Relaxed structures: Rh5Sn3

In Rh5Sn3, every Sn atom was replaced by Ge, Sb or Pb. Each began in the structure of Rh5Sn3, and the atoms and the lattice relaxed within its symmetry.

Rh5Sn3 (Cmmm), relaxed in N12 (VASP):
{"group": "Cmmm", "cell": {"a": 7.299, "b": 8.394, "c": 4.143}, "sites": [["Rh", "2a", 0, 0, 0], ["Rh", "4e", 0.25, 0.25, 0], ["Rh", "4h", 0.2154, 0.5, 0.5], ["Sn", "2b", 0, 0.5, 0], ["Sn", "4j", 0, 0.2083, 0.5]]}

Rh5Sn3 (Cmmm), relaxed in r2SCAN+SOC (our DFT code):
{"group": "Cmmm", "cell": {"a": 7.334, "b": 8.413, "c": 4.143}, "sites": [["Rh", "2a", 0, 0, 0], ["Rh", "4e", 0.25, 0.25, 0], ["Rh", "4h", 0.2157, 0.5, 0.5], ["Sn", "2b", 0, 0.5, 0], ["Sn", "4j", 0, 0.2089, 0.5]]}

Rh5Sn3 (Cmmm), relaxed in HISS (our DFT code):
{"group": "Cmmm", "cell": {"a": 7.286, "b": 8.34, "c": 4.097}, "sites": [["Rh", "2a", 0, 0, 0], ["Rh", "4e", 0.25, 0.25, 0], ["Rh", "4h", 0.2157, 0.5, 0.5], ["Sn", "2b", 0, 0.5, 0], ["Sn", "4j", 0, 0.208, 0.5]]}

Rh5Ge3 (Cmmm), unstable to distortion according to a learned potential, relaxed in PBEsol (our DFT code):
{"group": "Cmmm", "cell": {"a": 7.001, "b": 8.113, "c": 3.872}, "sites": [["Ge", "2b", 0, 0.5, 0], ["Ge", "4j", 0, 0.2045, 0.5], ["Rh", "2a", 0, 0, 0], ["Rh", "4e", 0.25, 0.25, 0], ["Rh", "4h", 0.2082, 0.5, 0.5]]}

Rh5Ge3 (Cmmm), unstable to distortion according to a learned potential, relaxed in N12 (VASP):
{"group": "Cmmm", "cell": {"a": 6.998, "b": 8.13, "c": 3.88}, "sites": [["Ge", "2b", 0, 0.5, 0], ["Ge", "4j", 0, 0.203, 0.5], ["Rh", "2a", 0, 0, 0], ["Rh", "4e", 0.25, 0.25, 0], ["Rh", "4h", 0.208, 0.5, 0.5]]}

Rh5Ge3 (Cmmm), unstable to distortion according to a learned potential, relaxed in r2SCAN+SOC (our DFT code):
{"group": "Cmmm", "cell": {"a": 7.033, "b": 8.181, "c": 3.879}, "sites": [["Ge", "2b", 0, 0.5, 0], ["Ge", "4j", 0, 0.2024, 0.5], ["Rh", "2a", 0, 0, 0], ["Rh", "4e", 0.25, 0.25, 0], ["Rh", "4h", 0.2072, 0.5, 0.5]]}

Rh5Ge3 (Cmmm), unstable to distortion according to a learned potential, relaxed in HSE06 (our DFT code):
{"group": "Cmmm", "cell": {"a": 7.018, "b": 8.138, "c": 3.853}, "sites": [["Ge", "2b", 0, 0.5, 0], ["Ge", "4j", 0, 0.2018, 0.5], ["Rh", "2a", 0, 0, 0], ["Rh", "4e", 0.25, 0.25, 0], ["Rh", "4h", 0.2066, 0.5, 0.5]]}

Rh5Ge3 (Cmmm), unstable to distortion according to a learned potential, relaxed in HISS (our DFT code):
{"group": "Cmmm", "cell": {"a": 6.995, "b": 8.106, "c": 3.83}, "sites": [["Ge", "2b", 0, 0.5, 0], ["Ge", "4j", 0, 0.2011, 0.5], ["Rh", "2a", 0, 0, 0], ["Rh", "4e", 0.25, 0.25, 0], ["Rh", "4h", 0.2061, 0.5, 0.5]]}

Rh5Sb3 (Cmmm), unstable to distortion according to a learned potential, relaxed in PBEsol (our DFT code):
{"group": "Cmmm", "cell": {"a": 7.296, "b": 8.5, "c": 4.152}, "sites": [["Rh", "2a", 0, 0, 0], ["Rh", "4e", 0.25, 0.25, 0], ["Rh", "4h", 0.2093, 0.5, 0.5], ["Sb", "2b", 0, 0.5, 0], ["Sb", "4j", 0, 0.199, 0.5]]}

Rh5Sb3 (Cmmm), unstable to distortion according to a learned potential, relaxed in N12 (VASP):
{"group": "Cmmm", "cell": {"a": 7.261, "b": 8.5, "c": 4.15}, "sites": [["Rh", "2a", 0, 0, 0], ["Rh", "4e", 0.25, 0.25, 0], ["Rh", "4h", 0.2078, 0.5, 0.5], ["Sb", "2b", 0, 0.5, 0], ["Sb", "4j", 0, 0.1979, 0.5]]}

Rh5Sb3 (Cmmm), unstable to distortion according to a learned potential, relaxed in r2SCAN+SOC (our DFT code):
{"group": "Cmmm", "cell": {"a": 7.308, "b": 8.683, "c": 4.141}, "sites": [["Rh", "2a", 0, 0, 0], ["Rh", "4e", 0.25, 0.25, 0], ["Rh", "4h", 0.2096, 0.5, 0.5], ["Sb", "2b", 0, 0.5, 0], ["Sb", "4j", 0, 0.1958, 0.5]]}

Rh5Sb3 (Cmmm), unstable to distortion according to a learned potential, relaxed in HSE06 (our DFT code):
{"group": "Cmmm", "cell": {"a": 7.302, "b": 8.619, "c": 4.089}, "sites": [["Rh", "2a", 0, 0, 0], ["Rh", "4e", 0.25, 0.25, 0], ["Rh", "4h", 0.2073, 0.5, 0.5], ["Sb", "2b", 0, 0.5, 0], ["Sb", "4j", 0, 0.1952, 0.5]]}

Rh5Sb3 (Cmmm), unstable to distortion according to a learned potential, relaxed in HISS (our DFT code):
{"group": "Cmmm", "cell": {"a": 7.287, "b": 8.58, "c": 4.06}, "sites": [["Rh", "2a", 0, 0, 0], ["Rh", "4e", 0.25, 0.25, 0], ["Rh", "4h", 0.206, 0.5, 0.5], ["Sb", "2b", 0, 0.5, 0], ["Sb", "4j", 0, 0.1945, 0.5]]}

Rh5Pb3 (Cmmm), relaxed in PBEsol (our DFT code):
{"group": "Cmmm", "cell": {"a": 7.473, "b": 8.562, "c": 4.209}, "sites": [["Pb", "2b", 0, 0.5, 0], ["Pb", "4j", 0, 0.2096, 0.5], ["Rh", "2a", 0, 0, 0], ["Rh", "4e", 0.25, 0.25, 0], ["Rh", "4h", 0.2202, 0.5, 0.5]]}

Rh5Pb3 (Cmmm), relaxed in N12 (VASP):
{"group": "Cmmm", "cell": {"a": 7.482, "b": 8.596, "c": 4.242}, "sites": [["Pb", "2b", 0, 0.5, 0], ["Pb", "4j", 0, 0.2095, 0.5], ["Rh", "2a", 0, 0, 0], ["Rh", "4e", 0.25, 0.25, 0], ["Rh", "4h", 0.22, 0.5, 0.5]]}

Rh5Pb3 (Cmmm), relaxed in r2SCAN+SOC (our DFT code):
{"group": "Cmmm", "cell": {"a": 7.505, "b": 8.645, "c": 4.224}, "sites": [["Pb", "2b", 0, 0.5, 0], ["Pb", "4j", 0, 0.2075, 0.5], ["Rh", "2a", 0, 0, 0], ["Rh", "4e", 0.25, 0.25, 0], ["Rh", "4h", 0.2192, 0.5, 0.5]]}

Rh5Pb3 (Cmmm), relaxed in HSE06 (our DFT code):
{"group": "Cmmm", "cell": {"a": 7.505, "b": 8.577, "c": 4.196}, "sites": [["Pb", "2b", 0, 0.5, 0], ["Pb", "4j", 0, 0.2075, 0.5], ["Rh", "2a", 0, 0, 0], ["Rh", "4e", 0.25, 0.25, 0], ["Rh", "4h", 0.2197, 0.5, 0.5]]}

Rh5Pb3 (Cmmm), relaxed in HISS (our DFT code):
{"group": "Cmmm", "cell": {"a": 7.484, "b": 8.534, "c": 4.176}, "sites": [["Pb", "2b", 0, 0.5, 0], ["Pb", "4j", 0, 0.2074, 0.5], ["Rh", "2a", 0, 0, 0], ["Rh", "4e", 0.25, 0.25, 0], ["Rh", "4h", 0.2203, 0.5, 0.5]]}

Rh5Ge3 (Cmmm), held on the lattice of Rh5Sn3, relaxed in r2SCAN (our DFT code):
{"group": "Cmmm", "cell": {"a": 7.336, "b": 8.411, "c": 4.141}, "sites": [["Ge", "2b", 0, 0.5, 0], ["Ge", "4j", 0, 0.1905, 0.5], ["Rh", "2a", 0, 0, 0], ["Rh", "4e", 0.25, 0.25, 0], ["Rh", "4h", 0.2053, 0.5, 0.5]]}

Rh5Ge3 (Cmmm), held on the lattice of Rh5Sn3, relaxed in PBEsol (our DFT code):
{"group": "Cmmm", "cell": {"a": 7.302, "b": 8.364, "c": 4.125}, "sites": [["Ge", "2b", 0, 0.5, 0], ["Ge", "4j", 0, 0.1943, 0.5], ["Rh", "2a", 0, 0, 0], ["Rh", "4e", 0.25, 0.25, 0], ["Rh", "4h", 0.2062, 0.5, 0.5]]}

Rh5Ge3 (Cmmm), held on the lattice of Rh5Sn3, relaxed in N12 (VASP):
{"group": "Cmmm", "cell": {"a": 7.299, "b": 8.394, "c": 4.142}, "sites": [["Ge", "2b", 0, 0.5, 0], ["Ge", "4j", 0, 0.1929, 0.5], ["Rh", "2a", 0, 0, 0], ["Rh", "4e", 0.25, 0.25, 0], ["Rh", "4h", 0.2061, 0.5, 0.5]]}

Rh5Ge3 (Cmmm), held on the lattice of Rh5Sn3, relaxed in r2SCAN+SOC (our DFT code):
{"group": "Cmmm", "cell": {"a": 7.334, "b": 8.413, "c": 4.142}, "sites": [["Ge", "2b", 0, 0.5, 0], ["Ge", "4j", 0, 0.1905, 0.5], ["Rh", "2a", 0, 0, 0], ["Rh", "4e", 0.25, 0.25, 0], ["Rh", "4h", 0.2053, 0.5, 0.5]]}

Rh5Ge3 (Cmmm), held on the lattice of Rh5Sn3, relaxed in HSE06 (our DFT code):
{"group": "Cmmm", "cell": {"a": 7.313, "b": 8.382, "c": 4.117}, "sites": [["Ge", "2b", 0, 0.5, 0], ["Ge", "4j", 0, 0.19, 0.5], ["Rh", "2a", 0, 0, 0], ["Rh", "4e", 0.25, 0.25, 0], ["Rh", "4h", 0.2048, 0.5, 0.5]]}

Rh5Ge3 (Cmmm), held on the lattice of Rh5Sn3, relaxed in HISS (our DFT code):
{"group": "Cmmm", "cell": {"a": 7.286, "b": 8.34, "c": 4.097}, "sites": [["Ge", "2b", 0, 0.5, 0], ["Ge", "4j", 0, 0.1887, 0.5], ["Rh", "2a", 0, 0, 0], ["Rh", "4e", 0.25, 0.25, 0], ["Rh", "4h", 0.2045, 0.5, 0.5]]}
